Relaxed structures: Ga2AsSb

Films of Ga2AsSb with (11-20) faces were cut to different thicknesses. Each has the bulk's composition, and bare surfaces. The in-plane lattice was held at the bulk's, and all atoms relaxed.

The (11-20) surface of Ga2AsSb (P3m1), 8.4 Å film, relaxed in PBE (VASP):
16
Lattice="6.9611 0 0 0 7.3132 0 0 0 19.3333" pbc="T T F"
Sb 0.906 5.956 6.063
As 4.38 1.275 6.487
Ga 6.724 0.817 7.003
Ga 3.315 6.451 7.076
Ga 6.956 4.997 8.417
Ga 3.678 2.402 8.605
As 4.44 4.858 8.614
Sb 0.955 2.496 8.671
As 4.44 1.201 10.719
Ga 3.678 6.058 10.729
Sb 0.955 6.153 10.663
Ga 6.956 1.341 10.917
Ga 3.315 2.795 12.257
Ga 6.724 4.473 12.33
As 4.38 4.932 12.847
Sb 0.906 2.3 13.27

The (11-20) surface of Ga2AsSb (P3m1), 10.6 Å film, relaxed in PBE (VASP):
20
Lattice="6.9611 0 0 0 7.3132 0 0 0 21.4444" pbc="T T F"
Sb 0.892 5.919 6.105
As 4.353 1.274 6.49
Ga 6.706 0.811 6.938
Ga 3.298 6.455 7.105
Ga 6.935 4.993 8.47
Ga 3.661 2.395 8.618
Sb 0.952 2.503 8.558
As 4.422 4.854 8.654
As 4.425 1.233 10.722
Ga 6.938 1.277 10.722
Sb 0.931 6.106 10.722
Ga 3.65 6.11 10.722
Ga 3.661 2.395 12.826
As 4.422 4.854 12.79
Sb 0.952 2.503 12.886
Ga 6.935 4.993 12.974
Ga 3.298 6.455 14.34
Ga 6.706 0.811 14.506
As 4.353 1.274 14.954
Sb 0.892 5.919 15.34
